Relaxed structures: MnSb2F12

The amount of Sn in a sheet of MnSb2F12 was varied, by putting it in place of one Sb atom in cells of 45 and 30 atoms. In each cell the atoms and the in-plane lattice relaxed.

A sheet of MnSb2F12, spin-polarized, relaxed in r2SCAN:
15
Lattice="5.1081 -0.0089 0 -2.5295 4.9301 0 0 0 20.5271" pbc="T T F"
F 0.467 3.635 6.568
F 4.643 0.823 7.188
F 2.905 3.194 7.821
Sb 1.394 4.265 8.037
F 2.374 0.35 8.625
F 0.677 2.85 9.169
F 4.721 0.021 9.693
Mn 1.306 1.152 10.264
F 2.999 2.275 10.834
F -0.595 4.385 11.358
F 0.238 1.955 11.902
Sb -1.312 2.97 12.49
F 2.286 4.032 12.706
F 3.077 1.473 13.339
F -0.384 3.6 13.959

A sheet of MnSb2F12, spin-polarized, relaxed in PBEsol:
15
Lattice="5.3027 -0.0008 0 -2.6182 4.9199 0 0 0 20.5271" pbc="T T F"
F 0.437 3.668 6.588
F 4.691 0.916 7.11
F 2.976 3.277 7.674
Sb 1.455 4.317 8.003
F 2.519 0.377 8.7
F 0.825 2.866 9.176
F 4.972 0.092 9.622
Mn 1.358 1.153 10.264
F 3.046 2.213 10.905
F -0.728 4.36 11.351
F 0.197 1.929 11.827
Sb -1.357 2.908 12.524
F 2.424 3.948 12.853
F 3.327 1.389 13.417
F -0.339 3.558 13.939

Sn substituting for Sb in a sheet of MnSb2F12, 16.7% Sn, spin-polarized, relaxed in r2SCAN:
45
Lattice="7.8068 4.9735 0 -7.6449 4.8132 0 0 0 20.5271" pbc="T T F"
F 5.694 3.667 6.647
F -4.871 3.586 6.723
F 0.708 3.613 6.746
F -3.259 5.733 7.102
F 2.273 5.803 7.206
F -0.478 0.834 7.274
F -2.254 3.216 7.585
F 0.485 8.054 7.879
F 3.162 3.281 7.969
Sb -3.748 4.214 8.048
Sb 6.624 4.307 8.107
Sb 1.646 4.344 8.164
F 0.02 5.29 8.715
F -5.301 5.227 8.817
F 5.087 5.258 8.765
F -1.7 7.621 9.221
F -4.312 2.837 9.277
F 0.943 2.892 9.304
F -2.778 5.005 9.554
F 7.46 4.971 9.758
F 2.409 5.112 9.762
Mn 1.304 1.156 10.315
F -1.852 2.421 10.329
Mn -1.122 6.024 10.287
Mn 4.265 6.173 10.574
F 0.438 7.223 10.904
F 3.046 2.044 10.959
F 4.489 4.166 11.237
F -0.467 4.544 11.314
F -5.817 4.316 11.392
F 0.33 1.898 11.745
F -2.183 6.721 11.922
F 2.77 6.841 11.907
Sn -1.405 2.956 12.234
F -2.99 4.034 12.226
Sb 3.876 2.873 12.541
F 5.341 6.281 12.465
Sb 1.283 7.875 12.561
F 2.341 3.906 12.747
F -0.202 8.971 12.793
F 0.563 6.402 13.427
F -4.366 6.236 13.522
F -0.663 3.233 13.939
F 4.85 3.644 13.907
F -5.543 3.537 13.988

Sn substituting for Sb in a sheet of MnSb2F12, 16.7% Sn, spin-polarized, relaxed in PBEsol:
45
Lattice="8.0401 5.0036 0 -7.8463 4.8001 0 0 0 20.5271" pbc="T T F"
F 5.79 3.665 6.678
F -4.988 3.606 6.759
F 0.598 3.632 6.797
F -3.381 5.781 7.089
F 2.156 5.865 7.11
F -0.634 0.861 7.16
F -2.334 3.255 7.541
F 0.479 8.097 7.733
F 3.176 3.357 7.799
Sb -3.824 4.25 8.057
Sb 6.818 4.347 8.067
Sb 1.654 4.39 8.131
F 0.032 5.317 8.812
F 5.275 5.263 8.823
F -5.387 5.251 8.865
F -1.633 7.634 9.25
F -4.366 2.84 9.29
F 1.06 2.907 9.334
F -2.81 5.046 9.549
F 7.752 5.036 9.665
F 2.522 5.178 9.675
Mn 1.357 1.166 10.323
F -1.938 2.417 10.304
Mn -1.13 6.04 10.319
Mn 4.414 6.199 10.547
F 0.453 7.209 10.982
F 3.091 2.006 11.063
F 4.495 4.189 11.213
F -0.535 4.553 11.349
F -6.018 4.307 11.384
F 0.289 1.883 11.694
F 2.893 6.855 11.822
F -2.243 6.743 11.866
Sn -1.472 2.911 12.217
F -3.047 4.006 12.274
F 5.483 6.255 12.4
Sb 4.005 2.883 12.581
Sb 1.407 7.857 12.591
F 2.453 3.875 12.902
F -0.074 8.938 12.957
F 0.784 6.351 13.497
F -4.308 6.226 13.638
F -0.705 3.092 13.932
F 5.071 3.703 13.864
F -5.553 3.493 13.96

Sn substituting for Sb in a sheet of MnSb2F12, 25% Sn, spin-polarized, relaxed in r2SCAN:
30
Lattice="-7.5821 4.8714 0 -2.5233 -4.7966 0 0 0 20.5271" pbc="T T F"
F -2.119 -1.248 6.486
F -7.12 -1.327 6.706
F -2.97 -3.967 7.104
F -5.515 0.854 7.195
F -7.264 3.142 7.722
F -4.639 -1.667 7.89
Sb -1.182 -0.645 7.963
Sb -6.156 -0.622 8.111
F -2.724 0.385 8.547
F -7.679 0.328 8.793
F -1.895 -2.063 9.083
F -4.277 2.708 9.303
F -0.369 0.013 9.615
F -5.264 0.16 9.723
Mn -3.68 1.129 10.344
Mn -8.883 1.234 10.365
F -4.707 -2.712 10.723
F -7.164 2.312 10.853
F -3.116 -0.387 11.2
F -8.159 -0.438 11.38
F -2.339 -2.81 11.847
F -4.831 1.941 11.883
F -5.428 -0.704 12.413
Sb -6.356 2.959 12.534
Sn -3.917 -1.847 12.64
F -7.834 4.071 12.742
F -2.273 1.401 13.29
F -7.117 1.481 13.353
F -7.917 -1.258 13.995
F -2.939 -1.186 14.101

Sn substituting for Sb in a sheet of MnSb2F12, 25% Sn, spin-polarized, relaxed in PBEsol:
30
Lattice="-7.7515 4.8306 0 -2.6193 -4.8181 0 0 0 20.5271" pbc="T T F"
F -2.18 -1.274 6.494
F -7.38 -1.293 6.737
F -3.168 -3.934 7.022
F -5.765 0.891 7.17
F -7.425 3.167 7.627
F -4.818 -1.646 7.793
Sb -1.196 -0.614 7.928
Sb -6.336 -0.61 8.112
F -2.758 0.364 8.571
F -7.87 0.342 8.891
F -1.826 -2.067 9.1
F -6.946 -2.099 9.313
F -0.307 0.079 9.555
F -5.38 0.169 9.696
Mn -3.775 1.11 10.349
Mn -9.091 1.175 10.351
F -4.86 -2.771 10.731
F -7.412 2.216 10.944
F -3.251 -0.445 11.189
F -8.507 -0.491 11.402
F -2.425 -2.91 11.751
F -4.98 1.918 11.86
F -5.564 -0.775 12.449
Sn -4.04 -1.924 12.59
Sb -6.518 2.883 12.6
F -8.018 3.953 12.897
F -2.229 1.328 13.302
F -7.178 1.373 13.465
F -8.106 -1.314 14.011
F -2.975 -1.282 14.009
